Relaxed structures: Cr2AlC

In Cr2AlC, one Al atom in 7 was replaced by Si, Ga or Sn. All runs used one cell of 28 atoms, in which the atoms and the lattice relaxed.

Cr2AlC (R-3m), spin-polarized, relaxed in PBEsol:
{"group": "R-3m", "cell": {"a": 2.809, "c": 19.262}, "sites": [["Al", "3a", 0, 0, 0], ["C", "3b", 0, 0, 0.5], ["Cr", "6c", 0, 0, 0.2217]]}

Cr2AlC (R-3m), spin-polarized, relaxed in HSE06 (doubtful):
{"group": "R-3m", "cell": {"a": 2.975, "c": 19.806}, "sites": [["Al", "3a", 0, 0, 0], ["C", "3b", 0, 0, 0.5], ["Cr", "6c", 0, 0, 0.2235]]}

Si substituting for Al in Cr2AlC (R-3m), 1 in 7, spin-polarized, relaxed in PBEsol:
{"group": "R-3", "cell": {"a": 7.415, "c": 19.154}, "sites": [["Al", "18f", 0.0491, 0.2403, 0.6664], ["C", "3b", 0, 0, 0.5], ["C", "18f", 0.0461, 0.2379, 0.1671], ["Cr", "6c", 0, 0, 0.2222], ["Cr", "18f", 0.0466, 0.2345, 0.8894], ["Cr", "18f", 0.0481, 0.2388, 0.4451], ["Si", "3a", 0, 0, 0]]}

Ga substituting for Al in Cr2AlC (R-3m), 1 in 7, spin-polarized, relaxed in PBEsol:
{"group": "R-3", "cell": {"a": 7.437, "c": 19.224}, "sites": [["Al", "18f", 0.0459, 0.236, 0.6667], ["C", "3b", 0, 0, 0.5], ["C", "18f", 0.0473, 0.238, 0.1668], ["Cr", "6c", 0, 0, 0.2218], ["Cr", "18f", 0.0475, 0.2378, 0.8885], ["Cr", "18f", 0.0477, 0.2383, 0.4451], ["Ga", "3a", 0, 0, 0]]}

Ga substituting for Al in Cr2AlC (R-3m), 1 in 7, spin-polarized, relaxed in HSE06 (doubtful):
{"group": "R-3", "cell": {"a": 7.876, "c": 19.77}, "sites": [["Al", "18f", 0.046, 0.2364, 0.6667], ["C", "3b", 0, 0, 0.5], ["C", "18f", 0.0478, 0.2382, 0.1665], ["Cr", "6c", 0, 0, 0.2232], ["Cr", "18f", 0.0476, 0.238, 0.4432], ["Cr", "18f", 0.0481, 0.2389, 0.8906], ["Ga", "3a", 0, 0, 0]]}

Sn substituting for Al in Cr2AlC (R-3m), 1 in 7, spin-polarized, relaxed in PBEsol:
{"group": "R-3", "cell": {"a": 7.485, "c": 19.313}, "sites": [["Al", "18f", 0.0389, 0.2277, 0.6668], ["C", "3b", 0, 0, 0.5], ["C", "18f", 0.0485, 0.2381, 0.1667], ["Cr", "6c", 0, 0, 0.2211], ["Cr", "18f", 0.0471, 0.2377, 0.4456], ["Cr", "18f", 0.0483, 0.24, 0.8873], ["Sn", "3a", 0, 0, 0]]}
